Relaxed structures: In4S3Se3

Films of In4S3Se3 with (100) faces were cut to different thicknesses. Each has the bulk's composition, and bare surfaces. Indices refer to the conventional cell of the ordered crystal (C2). The in-plane lattice was held at the bulk's, and all atoms relaxed.

In4S3Se3 (C2), relaxed in PBEsol:
{"group": "C2", "cell": {"a": 11.683, "b": 6.733, "c": 7.185, "beta": 123.02}, "sites": [["In", "4c", 0.0933, 0.2475, 0.8131], ["In", "4c", 0.1165, 0.7458, 0.321], ["S", "2a", 0, 0.0432, 0], ["S", "4c", 0.1477, 0.4026, 0.5032], ["Se", "2b", 0, 0.95, 0.5], ["Se", "4c", 0.1493, 0.6074, 0.9935]]}

The (100) surface of In4S3Se3 (C2), 4.9 Å film, relaxed in HSE06:
10
Lattice="6.7508 0 0 0 7.2188 0 0 0 15.9259" pbc="T T F"
Se 0.683 4.892 6.216
S 6.12 1.232 6.349
In 1.419 2.463 7.246
In 5.266 6.022 7.345
Se 3.049 0.412 7.963
S 3.73 4.021 7.963
In 5.266 2.02 8.581
In 1.419 5.579 8.68
S 6.12 6.81 9.577
Se 0.683 3.15 9.71

The (100) surface of In4S3Se3 (C2), 4.9 Å film, relaxed in PBEsol:
10
Lattice="6.7329 0 0 0 7.1854 0 0 0 15.9259" pbc="T T F"
Se 0.685 4.876 6.206
S 6.095 1.227 6.337
In 1.421 2.456 7.244
In 5.256 6.001 7.335
Se 3.047 0.41 7.963
S 3.702 4.002 7.963
In 5.256 2.004 8.59
In 1.421 5.548 8.681
S 6.095 6.778 9.589
Se 0.685 3.129 9.72

The (100) surface of In4S3Se3 (C2), 4.9 Å film, relaxed in r2SCAN:
10
Lattice="6.765 0 0 0 7.2342 0 0 0 15.9259" pbc="T T F"
Se 0.677 4.907 6.206
S 6.136 1.244 6.34
In 1.43 2.478 7.246
In 5.277 6.047 7.335
Se 3.053 0.413 7.963
S 3.733 4.03 7.963
In 5.277 2.012 8.591
In 1.43 5.581 8.68
S 6.136 6.815 9.586
Se 0.677 3.152 9.72

The (100) surface of In4S3Se3 (C2), 9.8 Å film, relaxed in HSE06:
20
Lattice="6.7508 0 0 0 7.2188 0 0 0 20.8243" pbc="T T F"
Se 0.9 4.855 6.359
S 5.84 1.225 6.521
In 1.139 2.381 7.262
In 5.586 6.031 7.401
Se 2.901 0.542 7.64
S 3.847 4.3 7.754
In 4.81 2.194 8.737
In 1.868 5.652 8.954
S 6.391 6.841 9.64
Se 0.473 3.244 9.671
Se 3.849 1.601 11.153
S 3.015 5.222 11.184
In 5.243 6.411 11.871
In 1.435 2.65 12.088
S 0.472 0.545 13.07
Se 6.276 4.302 13.184
In 2.21 6.032 13.424
In 4.514 2.464 13.563
S 2.464 3.62 14.304
Se 4.275 7.208 14.466

The (100) surface of In4S3Se3 (C2), 9.8 Å film, relaxed in PBEsol:
20
Lattice="6.7329 0 0 0 7.1854 0 0 0 20.8243" pbc="T T F"
Se 0.861 4.858 6.365
S 5.901 1.21 6.487
In 1.234 2.369 7.245
In 5.46 5.969 7.376
Se 2.967 0.454 7.668
S 3.765 4.157 7.767
In 4.891 2.101 8.729
In 1.794 5.587 8.943
S 6.286 6.809 9.613
Se 0.504 3.193 9.653
Se 3.871 1.629 11.171
S 2.92 5.198 11.212
In 5.16 6.421 11.881
In 1.525 2.721 12.095
S 0.399 0.665 13.057
Se 6.333 4.367 13.157
In 2.094 6.038 13.448
In 4.601 2.453 13.579
S 2.535 3.612 14.337
Se 4.227 7.149 14.459

The (100) surface of In4S3Se3 (C2), 9.8 Å film, relaxed in r2SCAN:
20
Lattice="6.765 0 0 0 7.2342 0 0 0 20.8243" pbc="T T F"
Se 0.849 4.867 6.335
S 5.929 1.207 6.474
In 1.232 2.376 7.214
In 5.491 6.009 7.353
Se 2.958 0.463 7.674
S 3.812 4.189 7.778
In 4.909 2.102 8.725
In 1.807 5.602 8.931
Se 0.519 3.188 9.639
S 6.318 6.814 9.606
Se 3.902 1.667 11.185
S 2.935 5.275 11.218
In 5.189 6.487 11.893
In 1.527 2.752 12.099
S 0.43 0.666 13.046
Se 6.34 4.392 13.15
In 2.109 6.08 13.471
In 4.615 2.479 13.61
S 2.547 3.648 14.35
Se 4.232 7.222 14.489

The (100) surface of In4S3Se3 (C2), 14.7 Å film, relaxed in HSE06:
30
Lattice="6.7508 0 0 0 7.2188 0 0 0 25.7227" pbc="T T F"
Se 0.896 4.787 6.282
S 5.835 1.139 6.45
In 1.154 2.295 7.165
In 5.535 5.911 7.299
Se 2.898 0.418 7.695
S 3.838 4.159 7.838
In 4.851 2 8.751
In 1.823 5.512 8.959
S 6.268 6.8 9.54
Se 0.551 3.149 9.574
Se 4.083 1.786 11.341
S 2.764 5.363 11.377
In 5.055 6.43 11.731
In 1.705 2.739 11.986
S 0.301 0.823 12.861
Se 6.448 4.433 12.861
In 1.705 6.126 13.736
In 5.055 2.435 13.991
S 2.764 3.503 14.346
Se 4.083 7.08 14.382
Se 0.551 5.716 16.149
S 6.268 2.066 16.183
In 1.823 3.354 16.764
In 4.851 6.865 16.971
S 3.838 4.707 17.885
Se 2.898 1.229 18.028
In 5.535 2.954 18.424
In 1.154 6.57 18.558
S 5.835 0.508 19.272
Se 0.896 4.078 19.441

The (100) surface of In4S3Se3 (C2), 14.7 Å film, relaxed in PBEsol:
30
Lattice="6.7329 0 0 0 7.1854 0 0 0 25.7227" pbc="T T F"
Se 0.87 4.819 6.317
S 5.867 1.167 6.448
In 1.219 2.313 7.177
In 5.443 5.903 7.304
Se 2.95 0.386 7.708
S 3.769 4.084 7.819
In 4.891 1.989 8.759
In 1.782 5.491 8.956
S 6.23 6.771 9.54
Se 0.556 3.116 9.589
Se 4.083 1.785 11.352
S 2.744 5.316 11.372
In 5.028 6.409 11.747
In 1.709 2.734 12.006
S 0.288 0.819 12.861
Se 6.425 4.412 12.861
In 1.709 6.09 13.717
In 5.028 2.415 13.976
S 2.744 3.508 14.351
Se 4.083 7.039 14.37
Se 0.556 5.708 16.134
S 6.23 2.054 16.183
In 1.782 3.334 16.767
In 4.891 6.835 16.963
S 3.769 4.74 17.904
Se 2.95 1.253 18.015
In 5.443 2.922 18.419
In 1.219 6.511 18.546
S 5.867 0.472 19.274
Se 0.87 4.005 19.406

The (100) surface of In4S3Se3 (C2), 14.7 Å film, relaxed in r2SCAN:
30
Lattice="6.765 0 0 0 7.2342 0 0 0 25.7227" pbc="T T F"
Se 0.858 4.834 6.277
S 5.9 1.169 6.424
In 1.22 2.326 7.138
In 5.473 5.948 7.274
Se 2.944 0.402 7.704
S 3.817 4.123 7.825
In 4.915 1.997 8.745
In 1.795 5.517 8.933
S 6.259 6.789 9.528
Se 0.569 3.124 9.563
Se 4.082 1.797 11.334
S 2.764 5.372 11.359
In 5.056 6.467 11.752
In 1.709 2.77 12
S 0.311 0.825 12.861
Se 6.44 4.442 12.861
In 1.709 6.114 13.722
In 5.056 2.417 13.971
S 2.764 3.512 14.364
Se 4.082 7.087 14.389
S 6.259 2.096 16.195
Se 0.569 5.76 16.16
In 1.795 3.367 16.79
In 4.915 6.887 16.978
S 3.817 4.761 17.898
Se 2.944 1.249 18.018
In 5.473 2.936 18.449
In 1.22 6.558 18.584
S 5.9 0.482 19.298
Se 0.858 4.05 19.446

The (100) surface of In4S3Se3 (C2), 19.6 Å film, relaxed in HSE06:
40
Lattice="6.7508 0 0 0 7.2188 0 0 0 30.6211" pbc="T T F"
Se 0.874 4.776 6.279
S 5.811 1.129 6.462
In 1.129 2.29 7.169
In 5.526 5.905 7.312
Se 2.869 0.413 7.679
S 3.82 4.163 7.827
In 4.814 2 8.742
In 1.808 5.508 8.957
Se 0.528 3.15 9.576
S 6.264 6.789 9.556
Se 4.098 1.791 11.318
S 2.744 5.364 11.366
In 5.033 6.42 11.737
In 1.718 2.737 11.957
S 0.326 0.833 12.895
Se 6.451 4.424 12.891
In 1.696 6.101 13.763
In 5.098 2.398 14.021
S 2.782 3.507 14.289
Se 4.117 7.064 14.314
S 6.158 2.161 16.332
Se 0.742 5.822 16.307
In 1.723 3.27 16.6
In 5.071 6.785 16.858
Se 3.076 1.244 17.731
S 3.702 4.835 17.726
In 5.093 2.931 18.664
In 1.657 6.466 18.884
S 6.119 0.304 19.256
Se 0.722 3.876 19.303
Se 3.904 2.518 21.046
S 2.888 6.097 21.065
In 5.183 0.159 21.664
In 1.439 3.667 21.879
S 0.445 1.505 22.794
Se 6.244 5.255 22.942
In 2.151 6.981 23.309
In 4.505 3.377 23.452
S 2.435 4.539 24.159
Se 4.25 0.891 24.342

The (100) surface of In4S3Se3 (C2), 19.6 Å film, relaxed in PBEsol:
40
Lattice="6.7329 0 0 0 7.1854 0 0 0 30.6211" pbc="T T F"
Se 0.857 4.809 6.32
S 5.849 1.157 6.459
In 1.201 2.306 7.182
In 5.437 5.895 7.316
Se 2.93 0.381 7.699
S 3.758 4.085 7.814
In 4.864 1.986 8.759
In 1.774 5.487 8.959
Se 0.536 3.117 9.592
S 6.225 6.763 9.554
Se 4.098 1.793 11.341
S 2.719 5.323 11.369
In 5.006 6.399 11.748
In 1.719 2.73 11.98
S 0.305 0.823 12.889
Se 6.425 4.403 12.886
In 1.687 6.067 13.761
In 5.072 2.382 14.011
S 2.764 3.511 14.296
Se 4.103 7.024 14.319
S 6.13 2.13 16.325
Se 0.736 5.803 16.302
In 1.706 3.26 16.61
In 5.053 6.76 16.861
Se 3.059 1.239 17.736
S 3.672 4.818 17.732
In 5.085 2.911 18.641
In 1.639 6.428 18.873
S 6.086 0.318 19.253
Se 0.732 3.849 19.28
Se 3.902 2.524 21.03
S 2.859 6.064 21.067
In 5.141 0.154 21.662
In 1.497 3.656 21.862
S 0.391 1.557 22.807
Se 6.296 5.26 22.922
In 2.07 6.932 23.305
In 4.567 3.335 23.439
S 2.483 4.484 24.162
Se 4.224 0.832 24.301

The (100) surface of In4S3Se3 (C2), 19.6 Å film, relaxed in r2SCAN:
40
Lattice="6.765 0 0 0 7.2342 0 0 0 30.6211" pbc="T T F"
Se 0.844 4.825 6.268
S 5.882 1.159 6.424
In 1.201 2.32 7.133
In 5.468 5.942 7.275
Se 2.924 0.398 7.686
S 3.805 4.126 7.809
In 4.888 1.996 8.734
In 1.786 5.514 8.924
S 6.254 6.781 9.532
Se 0.55 3.125 9.555
Se 4.095 1.802 11.312
S 2.742 5.376 11.343
In 5.036 6.456 11.744
In 1.719 2.768 11.966
S 0.33 0.831 12.881
Se 6.443 4.433 12.88
In 1.696 6.094 13.747
In 5.096 2.383 13.992
S 2.78 3.515 14.303
Se 4.11 7.069 14.325
S 6.162 2.165 16.319
Se 0.728 5.845 16.296
In 1.714 3.297 16.629
In 5.078 6.819 16.874
Se 3.061 1.246 17.741
S 3.712 4.849 17.74
In 5.101 2.912 18.655
In 1.653 6.458 18.877
S 6.124 0.304 19.278
Se 0.713 3.877 19.31
Se 3.933 2.555 21.066
S 2.872 6.132 21.089
In 5.169 0.166 21.697
In 1.505 3.683 21.887
S 0.423 1.554 22.812
Se 6.306 5.281 22.935
In 2.086 6.972 23.346
In 4.583 3.359 23.488
S 2.499 4.52 24.197
Se 4.227 0.855 24.353
